SrCo2Ga9 (P6/mmm)

The starting structure is that of SrCo2Al9 (P6/mmm), with Al replaced by Ga.

VASP relaxed the atoms and the lattice in PBE, with PBE PAW potentials (Co, Ga_d, Sr_sv), a 520 eV cutoff, Gaussian smearing of 0.1 eV and 4×4×7 k-points along the computed cell's own vectors. The spins are collinear and spin–orbit coupling is left out, so no moment has an orbital part. An atom's moment is the part within a sphere round it, so the atoms' moments needn't add up to the cell's.

Computing times, on virtual CPUs of a shared Intel Xeon server
Method | k-points | Work | Runs | Total CPU time
PBE (VASP) | 4×4×7 | 1 cell of 12 atoms, relaxed | 6 | 6.2 h
A total includes any relaxation, mostly from another method's geometry, and further runs for band edges, spin states, other properties or references, whose cells and meshes can differ.

The PBE formation energy is against the pure elements, each relaxed by the same method, and has no fitted corrections. In a test on known compounds, such values lay typically 0.05 eV per atom from measured enthalpies, and over 0.18 in one case of ten. It doesn't show whether the crystal is stable against other compounds.

Net spin moment of the 12-atom cell: PBE gives 0.00 μB
Formation energy: PBE gives −0.322 eV/atom
Volume: PBE gives 17.78 Å³ per atom

In PBE the state given has no atom with a moment of 0.1 μB or more, and no gap or one of under 0.1 eV. Its spins started with sizes of 2.5 μB on Co. The crystal was first relaxed from a start with parallel spins, and two other patterns of signs were then tried at that geometry. Both ended with much the same moments as the first. An order that wasn't tried may lie lower. The relaxation kept the symmetry of the atoms and their starting spins. Any distortions of under 0.02 Å were then averaged out.

The crystal is hexagonal (P6/mmm). Its 12-atom cell in extended XYZ format, in Å:
12
Lattice="7.9389 0 0 -3.9694 6.8753 0 0 0 3.9082" pbc="T T T"
Co 0 4.584 0
Co 3.969 2.292 0
Ga 3.969 0 0
Ga 1.985 3.438 0
Ga -1.985 3.438 0
Ga 0 2.872 1.954
Ga 5.451 1.436 1.954
Ga 2.488 1.436 1.954
Ga 1.482 5.439 1.954
Ga -1.482 5.439 1.954
Ga 3.969 4.003 1.954
Sr 0 0 0

Spin moments in μB, in the same order of atoms:
PBE: 0.00 0.00 0.00 0.00 0.00 0.00 0.00 0.00 0.00 0.00 0.00 0.00